Crystal record: BaSm2O3 (P-3m1)

BaSm2O3 was derived from BaLa2S3 (P-3m1) by replacing S by O, then replacing La by Sm.

How was it computed?
Structure relaxed by PBEsol in our DFT code. Relaxed separately: the machine-learned potential MACE-MPA-0 and r2SCAN (our DFT code).

Computing times, on virtual CPUs of a shared AMD EPYC server
Method | k-points | One run
PBEsol (our DFT code) | 11×11×4 | 40 s on 1 CPU
r2SCAN (our DFT code) | 11×11×4 | 1.8 min on 1 CPU
r2SCAN-L (VASP) | 11×11×4 | not given
MACE-MPA-0 | n/a | under 1 s on 1 CPU
One run is the wall time to compute the 6-atom cell from scratch, at fixed geometry with those k-points, plus any analysis of its bands, orbitals and charges, which differs between methods.

PBEsol often misses the gap of magnetic compounds like this one. PBEsol: Without U the 4f levels lie too near the Fermi level. r2SCAN: Without U the 4f levels lie too near the Fermi level. Bulk BaSm2O3 was computed with parallel spins. At its relaxed geometry under PBEsol, the lower of two antiparallel starts ends about 45 meV per magnetic atom higher, and no other order was tried.

Where are the atoms?
The crystal is trigonal (P-3m1). Its primitive cell in JSON:
{"lattice_angstrom": [[3.5719, 0.0, 0.0], [-1.786, 3.0934, 0.0], [0.0, 0.0, 9.0218]], "species": ["O", "O", "O", "Ba", "Sm", "Sm"], "fractional": [[0.0, 0.0, 0.5], [0.3333, 0.6667, 0.7977], [0.6667, 0.3333, 0.2023], [0.0, 0.0, 0.0], [0.3333, 0.6667, 0.3412], [0.6667, 0.3333, 0.6588]]}

What is known of its stability?
At 0 K, PBEsol finds no imaginary vibration at the zone centre.

What does the calculation predict?
Method | Formation energy (eV/atom) | Spin moment per atom (μB) | Volume per atom (Å³) | Bulk modulus (GPa)
PBEsol | −2.844 | 1.91 | 16.61 | 105
MACE-MPA-0 | −2.812 | n/a | 16.97 | 104
r2SCAN | −2.984 | 1.91 | 17.45 | n/a

It has no band gap in PBEsol. The hybrid HSE06 in our DFT code has no result, as its relaxation didn't settle in 14 steps. The hybrid HSE06 in the program VASP has no result, as it failed a test of convergence.